Relaxed structures: CdTe

Biaxial strain was applied to CdTe in the (001) plane. Positive strain is tensile. The atoms and the rest of the lattice relaxed, so that the only stress is the imposed one.

CdTe (F-43m), relaxed in PBEsol+D3 (GPAW):
{"group": "F-43m", "cell": {"a": 6.403}, "sites": [["Cd", "4a", 0, 0, 0], ["Te", "4d", 0.25, 0.25, 0.75]]}

CdTe (F-43m), -1.5% biaxial strain in the (001) plane, relaxed in r2SCAN (VASP):
{"group": "I-4m2", "cell": {"a": 4.568, "c": 6.688}, "sites": [["Cd", "2a", 0, 0, 0], ["Te", "2d", 0, 0.5, 0.75]]}

CdTe (F-43m), -1.5% biaxial strain in the (001) plane, relaxed in PBEsol (ABINIT):
{"group": "I-4m2", "cell": {"a": 4.524, "c": 6.626}, "sites": [["Cd", "2a", 0, 0, 0], ["Te", "2d", 0, 0.5, 0.75]]}

CdTe (F-43m), -1.5% biaxial strain in the (001) plane, relaxed in PBEsol+D3 (GPAW):
{"group": "I-4m2", "cell": {"a": 4.46, "c": 6.537}, "sites": [["Cd", "2a", 0, 0, 0], ["Te", "2d", 0, 0.5, 0.75]]}

CdTe (F-43m), -1.5% biaxial strain in the (001) plane, relaxed in r2SCAN+D3(BJ) (GPAW):
{"group": "I-4m2", "cell": {"a": 4.53, "c": 6.635}, "sites": [["Cd", "2a", 0, 0, 0], ["Te", "2d", 0, 0.5, 0.75]]}

CdTe (F-43m), -1.5% biaxial strain in the (001) plane, relaxed in LDA (CP2K):
{"group": "I-4m2", "cell": {"a": 4.493, "c": 6.581}, "sites": [["Cd", "2a", 0, 0, 0], ["Te", "2d", 0, 0.5, 0.75]]}

CdTe (F-43m), -0.75% biaxial strain in the (001) plane, relaxed in r2SCAN (VASP):
{"group": "I-4m2", "cell": {"a": 4.603, "c": 6.624}, "sites": [["Cd", "2a", 0, 0, 0], ["Te", "2d", 0, 0.5, 0.75]]}

CdTe (F-43m), -0.75% biaxial strain in the (001) plane, relaxed in PBEsol (ABINIT):
{"group": "I-4m2", "cell": {"a": 4.559, "c": 6.559}, "sites": [["Cd", "2a", 0, 0, 0], ["Te", "2d", 0, 0.5, 0.75]]}

CdTe (F-43m), -0.75% biaxial strain in the (001) plane, relaxed in PBEsol+D3 (GPAW):
{"group": "I-4m2", "cell": {"a": 4.493, "c": 6.47}, "sites": [["Cd", "2a", 0, 0, 0], ["Te", "2d", 0, 0.5, 0.75]]}

CdTe (F-43m), -0.75% biaxial strain in the (001) plane, relaxed in r2SCAN+D3(BJ) (GPAW):
{"group": "I-4m2", "cell": {"a": 4.564, "c": 6.57}, "sites": [["Cd", "2a", 0, 0, 0], ["Te", "2d", 0, 0.5, 0.75]]}

CdTe (F-43m), -0.75% biaxial strain in the (001) plane, relaxed in LDA (CP2K):
{"group": "I-4m2", "cell": {"a": 4.527, "c": 6.516}, "sites": [["Cd", "2a", 0, 0, 0], ["Te", "2d", 0, 0.5, 0.75]]}

CdTe (F-43m), +0.75% biaxial strain in the (001) plane, relaxed in r2SCAN (VASP):
{"group": "I-4m2", "cell": {"a": 4.672, "c": 6.491}, "sites": [["Cd", "2a", 0, 0, 0], ["Te", "2d", 0, 0.5, 0.75]]}

CdTe (F-43m), +0.75% biaxial strain in the (001) plane, relaxed in PBEsol (ABINIT):
{"group": "I-4m2", "cell": {"a": 4.628, "c": 6.429}, "sites": [["Cd", "2a", 0, 0, 0], ["Te", "2c", 0, 0.5, 0.25]]}

CdTe (F-43m), +0.75% biaxial strain in the (001) plane, relaxed in PBEsol+D3 (GPAW):
{"group": "I-4m2", "cell": {"a": 4.561, "c": 6.334}, "sites": [["Cd", "2a", 0, 0, 0], ["Te", "2c", 0, 0.5, 0.25]]}

CdTe (F-43m), +0.75% biaxial strain in the (001) plane, relaxed in r2SCAN+D3(BJ) (GPAW):
{"group": "I-4m2", "cell": {"a": 4.633, "c": 6.435}, "sites": [["Cd", "2a", 0, 0, 0], ["Te", "2d", 0, 0.5, 0.75]]}

CdTe (F-43m), +0.75% biaxial strain in the (001) plane, relaxed in LDA (CP2K):
{"group": "I-4m2", "cell": {"a": 4.596, "c": 6.385}, "sites": [["Cd", "2a", 0, 0, 0], ["Te", "2c", 0, 0.5, 0.25]]}

CdTe (F-43m), +1.5% biaxial strain in the (001) plane, relaxed in r2SCAN (VASP):
{"group": "I-4m2", "cell": {"a": 4.707, "c": 6.423}, "sites": [["Cd", "2a", 0, 0, 0], ["Te", "2d", 0, 0.5, 0.75]]}

CdTe (F-43m), +1.5% biaxial strain in the (001) plane, relaxed in PBEsol+D3 (GPAW):
{"group": "I-4m2", "cell": {"a": 4.595, "c": 6.264}, "sites": [["Cd", "2a", 0, 0, 0], ["Te", "2c", 0, 0.5, 0.25]]}

CdTe (F-43m), +1.5% biaxial strain in the (001) plane, relaxed in r2SCAN+D3(BJ) (GPAW):
{"group": "I-4m2", "cell": {"a": 4.668, "c": 6.366}, "sites": [["Cd", "2a", 0, 0, 0], ["Te", "2d", 0, 0.5, 0.75]]}

CdTe (F-43m), +1.5% biaxial strain in the (001) plane, relaxed in LDA (CP2K):
{"group": "I-4m2", "cell": {"a": 4.63, "c": 6.318}, "sites": [["Cd", "2a", 0, 0, 0], ["Te", "2d", 0, 0.5, 0.75]]}

CdTe (F-43m), +1.5% biaxial strain in the (001) plane, other dimensions held, relaxed in r2SCAN (VASP):
{"group": "I-4m2", "cell": {"a": 4.707, "c": 6.559}, "sites": [["Cd", "2a", 0, 0, 0], ["Te", "2d", 0, 0.5, 0.75]]}

CdTe (F-43m), +1.5% biaxial strain in the (001) plane, other dimensions held, relaxed in PBEsol+D3 (GPAW):
{"group": "I-4m2", "cell": {"a": 4.595, "c": 6.403}, "sites": [["Cd", "2a", 0, 0, 0], ["Te", "2c", 0, 0.5, 0.25]]}

CdTe (F-43m), +1.5% biaxial strain in the (001) plane, other dimensions held, relaxed in r2SCAN+D3(BJ) (GPAW):
{"group": "I-4m2", "cell": {"a": 4.668, "c": 6.503}, "sites": [["Cd", "2a", 0, 0, 0], ["Te", "2d", 0, 0.5, 0.75]]}

CdTe (F-43m), +1.5% biaxial strain in the (001) plane, other dimensions held, relaxed in LDA (CP2K):
{"group": "I-4m2", "cell": {"a": 4.63, "c": 6.451}, "sites": [["Cd", "2a", 0, 0, 0], ["Te", "2d", 0, 0.5, 0.75]]}
